Relaxed structures from a DFT study of Ru on Si's site in Si2ON2 (Cmc21)

They can include metastable forms and reference structures, such as a clean host or a free molecule. Learned potentials proposed many of the starting structures, and made any amorphous part.

A periodic cell (N32O16RuSi31, charge -1, atomic moments summing to 0.9 μB), relaxed in r2SCAN:
80
Lattice="8.8846 -5.5009 0 -8.8846 -5.5009 0 0 -5.5009 -9.712" pbc="T T T"
Si -2.989 -12.857 -9.707
Si -1.542 -10.164 -9.696
Si -2.846 -7.399 -9.704
Si 7.135 -10.053 -9.605
O 4.461 -12.585 -9.532
O -4.542 -12.444 -9.541
O 0.043 -9.886 -9.458
O -0.378 -14.924 -9.037
N 1.944 -11.757 -8.99
N -6.277 -8.965 -8.965
N 2.586 -9.026 -8.991
N 1.78 -6.392 -8.987
N -1.984 -11.666 -8.949
N 6.897 -11.631 -8.928
N -2.445 -8.902 -8.94
N 6.044 -8.895 -8.947
Si 1.573 -11.905 -7.318
Si -1.572 -11.822 -7.284
Si -5.981 -9.149 -7.323
Si -2.843 -9.064 -7.271
Si 2.838 -9.124 -7.292
Si 1.528 -6.375 -7.322
Si -1.603 -6.279 -7.264
Si 5.919 -9.036 -7.24
O -0.01 -12.19 -7.06
O -4.397 -9.43 -7.013
O -0.049 -6.606 -6.96
O 4.386 -9.4 -6.877
N 2.506 -13.137 -6.561
N -6.892 -10.393 -6.559
N 1.924 -10.386 -6.568
N -2.519 -13.03 -6.513
N -1.897 -10.298 -6.519
N 6.881 -10.276 -6.516
N 2.439 -7.625 -6.548
N -2.51 -7.544 -6.517
Si 1.604 -10.239 -4.881
Si -6.014 -7.509 -4.898
Si 2.878 -7.478 -4.897
Si 1.593 -4.751 -4.901
Si -1.565 -4.644 -4.863
Si -1.533 -10.141 -4.844
Si -2.87 -7.402 -4.845
Si 6.032 -7.374 -4.832
O 0.025 -4.391 -4.658
O 0.045 -9.852 -4.6
O -4.453 -7.145 -4.605
O 4.444 -7.094 -4.628
N 1.904 -11.793 -4.19
N 2.579 -9.007 -4.166
N -1.945 -11.626 -4.06
N -6.357 -9.026 -4.141
N -2.438 -8.892 -4.079
N 6.478 -8.866 -4.087
N 1.931 -6.259 -4.127
N -1.981 -6.137 -4.088
Si 2.963 -9.137 -2.485
Si -7.237 -6.395 -2.489
Si 1.569 -6.412 -2.455
Si 2.881 -3.669 -2.466
Si -2.858 -9.051 -2.415
Si -1.582 -6.314 -2.42
Si 7.359 -6.257 -2.384
Si -2.769 -3.521 -2.419
O 0.049 -12.066 -2.169
O -4.418 -9.457 -2.227
O 4.552 -9.308 -2.215
O -0.017 -6.698 -2.213
N 2.208 -10.471 -1.844
N -6.416 -7.692 -1.718
N 2.485 -7.654 -1.708
N -2.545 -7.527 -1.659
N 1.966 -4.909 -1.699
N -1.886 -4.791 -1.663
N -1.923 -10.258 -1.611
N 6.478 -7.528 -1.645
Ru 1.251 -10.155 -0.112
Si 2.892 -7.495 -0.034
Si 1.614 -4.742 -0.02
Si 2.814 -1.971 -0.043

A periodic cell (N32O16RuSi31, charge +1, atomic moments summing to 0.8 μB), relaxed in r2SCAN:
80
Lattice="8.8846 -5.5009 0 -8.8846 -5.5009 0 0 -5.5009 -9.712" pbc="T T T"
Ru 1.442 -15.569 -9.659
Si -1.566 -10.2 -9.709
O -0.269 -15.006 -9.48
O -4.472 -12.516 -9.511
O 4.509 -12.513 -9.504
O 0.005 -9.87 -9.445
N -1.944 -11.711 -8.957
N 1.963 -11.699 -8.956
N 6.976 -11.687 -8.965
N -2.493 -8.951 -8.953
N 2.516 -8.953 -8.957
N 6.188 -8.946 -8.956
N -6.951 -11.755 -8.946
N -6.179 -8.887 -8.919
Si -1.56 -11.857 -7.285
Si 1.573 -11.85 -7.282
Si -2.825 -9.095 -7.271
Si 2.85 -9.097 -7.27
Si 5.956 -9.08 -7.256
Si -1.581 -6.32 -7.28
Si -5.938 -9.082 -7.21
Si 1.563 -6.349 -7.246
O 0.009 -12.22 -7.058
O -4.388 -9.446 -6.963
O 4.403 -9.429 -6.95
O -0.008 -6.641 -7.028
N -2.514 -13.074 -6.528
N 2.528 -13.068 -6.52
N -6.935 -10.319 -6.547
N -1.889 -10.333 -6.533
N 1.905 -10.33 -6.532
N 6.924 -10.314 -6.539
N -2.493 -7.571 -6.535
N 2.495 -7.58 -6.523
Si -1.559 -10.183 -4.853
Si 1.564 -10.179 -4.854
Si -2.865 -7.428 -4.86
Si 2.882 -7.425 -4.854
Si 6.018 -7.43 -4.851
Si -1.58 -4.681 -4.863
Si 1.561 -4.68 -4.861
Si -6.002 -7.428 -4.845
O 0.005 -9.845 -4.565
O -4.435 -7.103 -4.591
O 4.447 -7.095 -4.596
O -0.006 -4.353 -4.633
N -1.931 -11.696 -4.104
N 1.935 -11.698 -4.108
N -6.395 -8.945 -4.113
N -2.503 -8.945 -4.115
N 2.512 -8.942 -4.112
N 6.388 -8.944 -4.103
N -1.938 -6.192 -4.106
N 1.941 -6.191 -4.108
Si -2.903 -9.079 -2.454
Si 2.92 -9.063 -2.454
Si -7.326 -6.383 -2.451
Si -1.571 -6.355 -2.433
Si 1.559 -6.351 -2.436
Si 7.294 -6.333 -2.431
Si -2.839 -3.602 -2.429
Si 2.848 -3.613 -2.445
O -4.468 -9.408 -2.196
O 4.468 -9.412 -2.169
O -0.002 -6.705 -2.188
O -0.011 -12.093 -2.144
N 2.001 -10.358 -1.734
N -2.031 -10.344 -1.68
N -6.421 -7.611 -1.685
N -2.512 -7.586 -1.676
N 2.506 -7.585 -1.669
N 6.424 -7.601 -1.673
N -1.927 -4.845 -1.671
N 1.932 -4.847 -1.675
Si -2.909 -7.409 -0.011
Si 2.954 -7.361 -0.024
Si 1.57 -4.69 0
Si 7.106 -4.657 -0.009
Si 2.885 -1.966 -0.035
Si -2.822 -1.943 -0.007

A periodic cell (N32O16RuSi31, charge +3, atomic moments summing to 0.9 μB), relaxed in r2SCAN:
80
Lattice="8.8846 -5.5009 0 -8.8846 -5.5009 0 0 -5.5009 -9.712" pbc="T T T"
O 4.482 -12.6 -9.49
O -4.482 -12.535 -9.499
O 0.001 -9.866 -9.454
O -0.215 -15.096 -9.444
N -1.95 -11.706 -8.956
N 1.952 -11.693 -8.962
N 6.937 -11.686 -8.963
N -2.48 -8.953 -8.955
N 2.494 -8.948 -8.963
N 6.238 -8.934 -8.955
N 2.619 -14.395 -8.915
N -6.941 -11.718 -8.946
Si -1.558 -11.854 -7.286
Si 1.571 -11.848 -7.282
Si -2.82 -9.097 -7.278
Si 2.854 -9.096 -7.277
Si 5.969 -9.078 -7.261
Si -1.591 -6.324 -7.285
Si -5.939 -9.094 -7.191
Si 1.557 -6.34 -7.219
O 0.01 -12.21 -7.054
O -0.007 -6.641 -7.083
O -4.392 -9.458 -7.012
O 4.41 -9.414 -6.987
N -2.505 -13.075 -6.524
N 2.529 -13.074 -6.534
N -6.939 -10.317 -6.536
N -1.898 -10.335 -6.528
N 1.92 -10.331 -6.537
N 6.924 -10.317 -6.537
N -2.489 -7.576 -6.534
N 2.495 -7.574 -6.534
Si -1.553 -10.179 -4.85
Si 1.566 -10.173 -4.867
Si -5.991 -7.428 -4.859
Si -2.863 -7.429 -4.862
Si 2.891 -7.413 -4.867
Si -1.579 -4.68 -4.863
Si 1.555 -4.673 -4.852
Si 6.023 -7.424 -4.849
O 0.012 -9.842 -4.572
O -4.433 -7.106 -4.598
O 4.451 -7.094 -4.596
O -0.007 -4.357 -4.623
N -1.927 -11.692 -4.1
N 1.936 -11.7 -4.125
N -6.397 -8.938 -4.116
N -2.496 -8.942 -4.11
N 2.523 -8.937 -4.126
N 6.395 -8.94 -4.104
N -1.941 -6.191 -4.106
N 1.944 -6.189 -4.113
Si 2.967 -9.03 -2.495
Si -7.342 -6.421 -2.493
Si 2.855 -3.621 -2.453
Si -2.903 -9.074 -2.45
Si -1.572 -6.354 -2.434
Si 1.547 -6.349 -2.446
Si 7.288 -6.321 -2.426
Si -2.818 -3.596 -2.431
O -4.468 -9.398 -2.192
O 4.486 -9.405 -2.162
O -0.005 -6.707 -2.188
O -0.008 -12.049 -2.125
N 2.054 -10.37 -1.767
N -2.029 -10.334 -1.677
N -6.431 -7.61 -1.691
N -2.515 -7.579 -1.674
N 2.489 -7.599 -1.675
N 6.43 -7.595 -1.672
N 1.935 -4.851 -1.683
N -1.924 -4.844 -1.674
Si 2.889 -1.992 -0.051
Ru 1.496 -10.095 -0.04
Si -2.906 -7.404 -0.009
Si 2.927 -7.34 -0.038
Si -1.565 -4.7 0.001
Si 1.554 -4.687 -0.014
Si 7.105 -4.669 -0.009
Si -2.828 -1.956 -0.007

A periodic cell (N32O16RuSi31, charge +3, atomic moments summing to 2.4 μB), relaxed in r2SCAN:
80
Lattice="8.8846 -5.5009 0 -8.8846 -5.5009 0 0 -5.5009 -9.712" pbc="T T T"
Si -1.561 -10.197 -9.704
Si 7.098 -10.167 -9.709
O 4.481 -12.596 -9.491
O -4.488 -12.515 -9.503
O -0.222 -15.12 -9.419
O 0.003 -9.871 -9.442
N -6.955 -11.717 -8.951
N 1.952 -11.696 -8.957
N 6.932 -11.686 -8.956
N 2.499 -8.946 -8.96
N 2.625 -14.4 -8.913
N -1.954 -11.703 -8.948
N -2.48 -8.952 -8.949
N 6.222 -8.93 -8.948
Si -1.555 -11.852 -7.28
Si 1.573 -11.845 -7.282
Si -2.824 -9.096 -7.272
Si 2.849 -9.093 -7.275
Si 5.959 -9.076 -7.252
Si -1.592 -6.321 -7.281
Si -5.943 -9.095 -7.191
Si 1.556 -6.335 -7.225
O 0.011 -12.208 -7.053
O -0.012 -6.632 -7.065
O -4.392 -9.448 -7
O 4.404 -9.407 -6.962
N -2.5 -13.072 -6.518
N 2.527 -13.072 -6.532
N -6.935 -10.319 -6.532
N -1.9 -10.333 -6.521
N 1.913 -10.328 -6.537
N 6.916 -10.315 -6.532
N -2.488 -7.575 -6.528
N 2.493 -7.572 -6.534
Si 1.566 -10.174 -4.865
Si -6.001 -7.431 -4.856
Si -2.873 -7.428 -4.86
Si 2.888 -7.418 -4.867
Si -1.577 -4.677 -4.862
Si -1.551 -10.176 -4.845
Si 6.023 -7.419 -4.844
Si 1.562 -4.682 -4.85
O 0.011 -9.844 -4.562
O -4.439 -7.114 -4.593
O 4.452 -7.102 -4.596
O -0.006 -4.377 -4.62
N -1.93 -11.687 -4.092
N 1.934 -11.699 -4.123
N -6.403 -8.94 -4.113
N -2.493 -8.938 -4.105
N 2.518 -8.939 -4.126
N 6.409 -8.933 -4.097
N -1.96 -6.185 -4.099
N 1.952 -6.193 -4.105
Si 2.963 -9.042 -2.49
Si -7.331 -6.416 -2.484
Si -2.907 -9.072 -2.444
Si 1.549 -6.355 -2.442
Si -1.575 -6.35 -2.426
Si 7.295 -6.317 -2.419
Si -2.815 -3.59 -2.424
Si 2.848 -3.624 -2.448
O -4.469 -9.4 -2.193
O 4.491 -9.397 -2.173
O -0.01 -6.712 -2.203
O -0.004 -12.035 -2.118
N 2.076 -10.383 -1.755
N -2.025 -10.326 -1.669
N -6.436 -7.618 -1.687
N -2.519 -7.575 -1.668
N 2.474 -7.612 -1.666
N 6.434 -7.589 -1.666
N 1.935 -4.857 -1.676
N -1.921 -4.839 -1.667
Ru 1.488 -10.083 -0.038
Si -2.918 -7.398 -0.001
Si 2.921 -7.347 -0.031
Si 1.561 -4.688 -0.006
Si -2.833 -1.953 -0.003
Si 2.88 -1.982 -0.045

A periodic cell (N64O32RuSi63, charge -2), relaxed in r2SCAN:
160
Lattice="-8.8846 0 9.712 8.8846 0 9.712 -8.8846 11.0019 0" pbc="T T T"
Si -2.88 3.578 0.02
N -6.36 7.521 0.734
O -0.32 0.834 1.524
Si -2.872 1.943 2.446
Si -1.586 4.692 2.432
Si -6.021 7.424 2.418
Si -7.384 10.151 2.443
Si -10.326 10.312 2.388
O -4.448 7.086 2.687
O -8.889 9.705 2.912
N 1.966 0.625 3.22
N -2.504 3.462 3.201
N -6.959 6.178 3.166
N -6.37 8.92 3.184
N -2.094 0.67 3.281
Si -6.014 3.584 4.821
Si -7.323 6.326 4.841
Si -11.748 9.115 4.818
Si -6.014 9.07 4.848
Si -1.604 0.838 4.884
Si 1.559 0.797 4.856
Si -2.87 3.604 4.869
Si -1.567 6.346 4.861
O -0.015 1.131 5.113
O -4.448 3.942 5.084
O -8.893 6.648 5.105
O -4.443 9.409 5.132
N -6.334 2.062 5.541
N 2.489 2.042 5.616
N -2.476 2.116 5.643
N -6.958 4.809 5.586
N -1.949 4.847 5.627
N -6.381 7.552 5.602
N -2.484 7.588 5.621
N -6.955 10.292 5.623
N -10.863 10.34 5.652
Si -5.993 1.926 7.234
Si 2.876 1.907 7.282
Si -2.851 1.958 7.303
Si -7.323 4.663 7.262
Si -1.577 4.695 7.299
Si 1.569 4.66 7.27
Si -11.764 7.446 7.278
Si -6.021 7.413 7.276
Si -2.867 7.449 7.292
Si -10.481 10.187 7.308
Si -7.331 10.161 7.286
Si -1.565 10.225 7.35
O 4.45 1.597 7.543
O -4.416 1.659 7.519
O -8.903 4.361 7.513
O -0.006 4.351 7.527
O -4.443 7.108 7.525
O -8.906 9.852 7.551
N -6.89 0.669 7.824
N 1.935 0.671 8.038
N -6.405 3.425 8.002
N 2.493 3.421 8.03
N -10.837 6.208 8.041
N -6.954 6.174 8.02
N -1.946 6.204 8.047
N 1.938 6.169 8.021
N -6.414 8.914 8.034
N -2.508 8.953 8.046
N -1.947 0.702 8.06
N -2.496 3.463 8.066
N -11.415 8.949 8.058
Ru -7.873 0.748 9.542
Si -1.592 0.841 9.734
Si 1.558 0.816 9.708
Si -6.098 3.491 9.703
Si -2.92 3.583 9.727
Si 2.859 3.57 9.703
Si -7.329 6.311 9.696
Si -1.593 6.333 9.727
Si 1.565 6.315 9.698
Si -10.478 6.353 9.717
Si -14.966 9.08 9.71
Si -11.806 9.099 9.727
Si -6.042 9.06 9.704
Si -2.895 9.085 9.723
Si 7.503 0.838 9.905
O -4.506 3.835 9.949
O -8.899 6.668 9.945
O -4.479 9.381 9.938
O -0.012 1.145 9.97
O 4.423 3.913 9.962
O -0.01 6.632 9.956
O -13.378 9.415 9.958
N 2.485 2.059 10.45
N -6.971 4.806 10.441
N 1.908 4.796 10.447
N -6.565 2.052 10.466
N -2.505 2.085 10.486
N 6.391 2.095 10.484
N -10.855 4.849 10.475
N -1.999 4.83 10.482
N -6.398 7.546 10.451
N -11.401 7.594 10.482
N -2.518 7.567 10.463
N -15.989 10.165 10.493
N -10.871 10.337 10.486
N -6.972 10.301 10.454
N -1.992 10.29 10.464
Si -6.11 1.873 12.083
Si 2.852 1.926 12.124
Si -7.32 4.643 12.119
Si 1.54 4.675 12.121
Si -6.007 7.404 12.119
Si -2.854 7.488 12.149
Si -7.33 10.168 12.132
Si -2.922 1.93 12.151
Si -1.613 4.686 12.151
Si -11.769 7.441 12.158
Si -10.487 10.194 12.158
O -4.497 1.616 12.328
O 4.422 1.656 12.365
O -8.901 4.382 12.386
O -0.034 4.354 12.373
O -4.432 7.118 12.378
O -8.91 9.868 12.384
N -1.984 0.695 12.923
N 1.934 0.678 12.874
N -6.425 3.398 12.893
N -2.528 3.438 12.914
N 2.472 3.441 12.866
N -10.833 6.206 12.904
N -6.924 6.156 12.875
N -1.957 6.203 12.898
N -11.398 8.949 12.922
N -6.401 8.913 12.858
N -2.48 8.993 12.872
Si -7.302 6.307 14.545
Si -6.017 9.051 14.528
Si -1.573 0.849 14.594
Si 1.579 0.815 14.558
Si -6.036 3.543 14.553
Si -2.887 3.58 14.592
Si -1.588 6.352 14.568
Si -11.749 9.107 14.604
O 0.008 1.176 14.792
O -4.467 3.884 14.819
O -8.873 6.656 14.797
O -4.454 9.4 14.786
N -6.998 10.256 15.242
N -6.954 4.797 15.309
N -1.975 4.844 15.329
N -6.371 7.541 15.298
N -2.495 7.603 15.323
N -2.49 2.085 15.364
N -10.814 10.343 15.364
Si -7.288 10.169 16.944
Si -1.594 4.693 17.001
Si -6.017 7.413 16.98
Si -2.843 1.92 17.057
O -4.444 7.083 17.225
O -8.868 9.896 17.317
N -6.394 8.912 17.725
N -1.904 0.719 17.829
N -2.515 3.463 17.767

A periodic cell (N64O32RuSi63), relaxed in r2SCAN:
160
Lattice="-8.8846 0 9.712 8.8846 0 9.712 -8.8846 11.0019 0" pbc="T T T"
N -6.357 7.543 0.748
Si -1.578 4.673 2.419
Si -6.012 7.423 2.429
Si -7.313 10.167 2.427
Si -2.956 1.942 2.452
O -4.44 7.103 2.691
O -8.901 9.898 2.695
N -1.984 0.709 3.17
N 1.967 0.68 3.172
N -2.526 3.45 3.177
N -6.945 6.188 3.184
N -6.4 8.923 3.194
Si -1.584 0.845 4.839
Si 1.567 0.826 4.841
Si -6.019 3.585 4.845
Si -1.573 6.344 4.845
Si -2.879 3.598 4.855
Si -7.315 6.33 4.858
Si -11.761 9.092 4.853
Si -6.019 9.076 4.86
O -0.006 1.153 5.066
O -4.45 3.925 5.101
O -8.886 6.661 5.106
O -4.448 9.41 5.106
N -6.365 2.067 5.584
N -2.486 2.093 5.605
N 2.481 2.071 5.604
N -6.953 4.815 5.61
N -1.948 4.837 5.602
N -6.386 7.566 5.616
N -2.502 7.58 5.606
N -10.84 10.339 5.604
N -6.948 10.321 5.606
Si -5.982 1.932 7.257
Si -2.84 1.944 7.28
Si 2.837 1.924 7.278
Si -7.327 4.666 7.283
Si -1.571 4.694 7.274
Si 1.564 4.675 7.274
Si -11.751 7.431 7.283
Si -6.021 7.419 7.287
Si -2.875 7.431 7.279
Si -10.463 10.183 7.277
Si -7.321 10.173 7.278
Si -1.587 10.19 7.294
O -4.41 1.646 7.52
O 4.41 1.61 7.511
O -8.899 4.333 7.533
O -0.005 4.364 7.515
O -4.446 7.1 7.531
O -8.892 9.845 7.515
N -6.852 0.636 7.938
N -1.933 0.693 8.037
N 1.923 0.681 8.038
N -6.392 3.425 8.04
N -2.463 3.444 8.039
N 2.461 3.425 8.036
N -10.826 6.189 8.04
N -6.954 6.177 8.038
N -1.944 6.197 8.037
N 1.947 6.172 8.034
N -11.386 8.943 8.033
N -6.393 8.934 8.033
N -2.503 8.938 8.04
Si -1.579 0.836 9.714
Si 1.565 0.829 9.714
Si 7.096 0.878 9.726
Ru -7.499 0.968 9.73
Si -5.949 3.629 9.695
Si -2.833 3.604 9.708
Si 2.822 3.593 9.708
Si 5.926 3.619 9.707
Si -10.47 6.331 9.715
Si -7.323 6.327 9.711
Si -1.562 6.349 9.709
Si 1.567 6.333 9.705
Si -14.904 9.057 9.688
Si -11.765 9.089 9.704
Si -6.027 9.08 9.706
Si -2.882 9.079 9.71
O -4.391 4.019 9.91
O 4.372 4.024 9.926
O 0.003 6.709 9.94
O -13.337 9.416 9.927
O -0.007 1.159 9.967
O -8.896 6.64 9.971
O -4.454 9.406 9.952
O -9.207 1.521 10.066
N -6.19 2.123 10.498
N -2.508 2.084 10.471
N 2.499 2.071 10.467
N 6.117 2.075 10.462
N -10.855 4.815 10.462
N -6.931 4.819 10.459
N -1.899 4.834 10.467
N 1.874 4.813 10.462
N -11.391 7.582 10.465
N -6.394 7.569 10.459
N -2.501 7.579 10.467
N -15.855 10.233 10.471
N -10.843 10.33 10.468
N -6.949 10.32 10.464
N -1.969 10.338 10.463
Si -7.311 4.661 12.131
Si -1.57 4.696 12.148
Si 1.552 4.685 12.143
Si -11.756 7.433 12.14
Si -6.02 7.418 12.131
Si -2.875 7.438 12.14
Si -10.456 10.178 12.137
Si -7.325 10.168 12.136
Si -1.589 10.202 12.139
Si -5.952 1.919 12.18
Si -2.842 1.935 12.155
Si 2.826 1.926 12.152
O -8.889 4.338 12.367
O -0.011 4.358 12.425
O -4.446 7.097 12.376
O -8.892 9.814 12.37
O -4.395 1.587 12.48
O 4.38 1.595 12.49
N -1.901 0.695 12.894
N 1.891 0.684 12.889
N -6.377 3.434 12.902
N 2.479 3.446 12.888
N -2.499 3.455 12.894
N -10.82 6.19 12.883
N -6.949 6.176 12.882
N -1.945 6.204 12.898
N -11.396 8.948 12.893
N -6.383 8.931 12.878
N -2.507 8.951 12.89
Si -1.565 0.838 14.576
Si 1.564 0.822 14.574
Si -6.02 3.583 14.573
Si -2.876 3.593 14.566
Si -7.316 6.328 14.554
Si -1.574 6.341 14.573
Si -11.76 9.091 14.568
Si -6.016 9.067 14.551
O -4.448 3.909 14.823
O -8.885 6.665 14.808
O -4.45 9.41 14.81
O 0 1.168 14.853
N -2.505 2.08 15.316
N -6.952 4.821 15.315
N -1.952 4.832 15.326
N -6.374 7.553 15.304
N -2.497 7.586 15.323
N -10.832 10.329 15.327
N -6.971 10.289 15.291
Si -2.908 1.943 16.979
Si -1.586 4.675 17.001
Si -6.008 7.4 16.978
Si -7.307 10.142 16.974
O -4.435 7.089 17.231
O -8.893 9.906 17.27
N -6.401 8.895 17.731
N -2.021 0.687 17.754
N -2.539 3.446 17.753

A periodic cell (N64O32RuSi63, charge +2, atomic moments summing to 1.7 μB), relaxed in r2SCAN:
160
Lattice="-8.8846 0 9.712 8.8846 0 9.712 -8.8846 11.0019 0" pbc="T T T"
N -6.385 7.56 0.756
Si -1.576 4.668 2.426
Si -6.009 7.407 2.438
Si -2.918 1.932 2.455
Si -7.314 10.16 2.49
O -8.891 9.87 2.614
O -4.44 7.097 2.674
N -1.953 0.692 3.171
N 1.948 0.684 3.182
N -2.515 3.438 3.184
N -6.948 6.183 3.185
N -6.38 8.927 3.191
Si -1.579 0.831 4.848
Si -6.014 3.591 4.832
Si 1.564 0.83 4.876
Si -2.872 3.587 4.859
Si -7.318 6.328 4.859
Si -1.571 6.333 4.851
Si -11.752 9.079 4.858
Si -6.001 9.072 4.875
O -0.005 1.155 5.081
O -4.448 3.903 5.115
O -8.885 6.659 5.111
O -4.435 9.415 5.108
N -6.37 2.062 5.587
N -2.493 2.074 5.608
N 2.495 2.072 5.606
N -6.952 4.808 5.609
N -1.943 4.824 5.607
N -6.378 7.56 5.611
N -2.504 7.567 5.607
N -10.825 10.323 5.604
N -6.944 10.315 5.604
Si -5.927 1.969 7.221
Si -2.818 1.926 7.284
Si 2.848 1.917 7.286
Si -7.343 4.67 7.273
Si -1.566 4.684 7.277
Si 1.565 4.667 7.28
Si -11.744 7.422 7.285
Si -6.013 7.409 7.286
Si -2.874 7.412 7.277
Si -10.449 10.168 7.277
Si -7.316 10.162 7.283
Si -1.605 10.179 7.289
O -4.402 1.611 7.547
O 4.418 1.597 7.519
O -8.899 4.315 7.542
O -0.002 4.349 7.526
O -4.443 7.082 7.535
O -8.883 9.825 7.519
N -6.821 0.622 7.958
N -1.918 0.677 8.038
N 1.928 0.673 8.034
N -6.415 3.4 8.046
N -2.473 3.433 8.038
N 2.481 3.426 8.034
N -10.824 6.179 8.04
N -6.946 6.162 8.04
N -1.94 6.184 8.039
N 1.945 6.174 8.037
N -11.383 8.935 8.035
N -6.387 8.921 8.032
N -2.498 8.922 8.038
Si -1.557 0.821 9.714
Si 1.574 0.823 9.711
Si 7.098 0.83 9.71
Ru -7.387 0.91 9.685
Si -2.819 3.576 9.71
Si 2.844 3.582 9.707
Si 5.96 3.612 9.706
Si -5.963 3.666 9.682
Si -10.468 6.325 9.715
Si -7.329 6.333 9.71
Si -1.569 6.334 9.71
Si 1.555 6.318 9.705
Si -14.853 9.007 9.67
Si -11.736 9.08 9.708
Si -6.022 9.071 9.705
Si -2.889 9.052 9.706
O -4.404 3.921 9.937
O 4.402 3.971 9.945
O -13.326 9.428 9.937
O 0.007 1.156 9.971
O -9.096 1.358 10.013
O -8.895 6.643 9.968
O -0.002 6.69 9.951
O -4.451 9.398 9.952
N -6.266 2.111 10.513
N -2.489 2.064 10.469
N 2.508 2.065 10.462
N 6.238 2.077 10.47
N -10.837 4.81 10.465
N -6.943 4.81 10.465
N -1.917 4.822 10.469
N 1.905 4.814 10.463
N -11.396 7.57 10.465
N -6.387 7.558 10.459
N -2.506 7.562 10.47
N -15.797 10.285 10.475
N -10.824 10.319 10.47
N -6.944 10.311 10.459
N -1.972 10.315 10.459
Si -2.823 1.92 12.148
Si 2.852 1.919 12.139
Si -7.318 4.67 12.145
Si -1.569 4.681 12.148
Si 1.556 4.675 12.14
Si -11.749 7.421 12.143
Si -6.013 7.412 12.13
Si -2.873 7.419 12.144
Si -10.445 10.164 12.142
Si -7.316 10.162 12.129
Si -1.601 10.181 12.136
Si -5.948 1.917 12.241
O -4.397 1.557 12.414
O 4.411 1.584 12.445
O -8.884 4.318 12.371
O -0.006 4.343 12.409
O -4.444 7.086 12.385
O -8.88 9.816 12.385
N -1.903 0.681 12.899
N 1.917 0.677 12.885
N -6.369 3.435 12.9
N -2.501 3.438 12.891
N 2.493 3.437 12.882
N -10.816 6.181 12.888
N -6.949 6.176 12.887
N -1.941 6.188 12.9
N -11.389 8.936 12.893
N -6.375 8.927 12.879
N -2.5 8.934 12.895
Si -5.995 9.062 14.542
Si -1.561 0.829 14.576
Si 1.564 0.823 14.551
Si -6.01 3.59 14.585
Si -2.867 3.584 14.564
Si -7.321 6.327 14.559
Si -1.572 6.331 14.573
Si -11.75 9.076 14.567
O -4.44 3.905 14.821
O -8.885 6.663 14.816
O -4.44 9.412 14.819
O 0.008 1.158 14.857
N -2.503 2.068 15.314
N -6.949 4.821 15.32
N -1.942 4.818 15.324
N -6.376 7.56 15.308
N -2.5 7.571 15.324
N -10.816 10.315 15.326
N -6.956 10.296 15.296
Si -7.331 10.08 16.936
Si -2.907 1.942 16.975
Si -1.586 4.668 16.998
Si -6.001 7.38 16.97
O -4.435 7.095 17.247
O -8.892 9.942 17.303
N -2.01 0.683 17.747
N -6.402 8.898 17.734
N -2.53 3.437 17.751
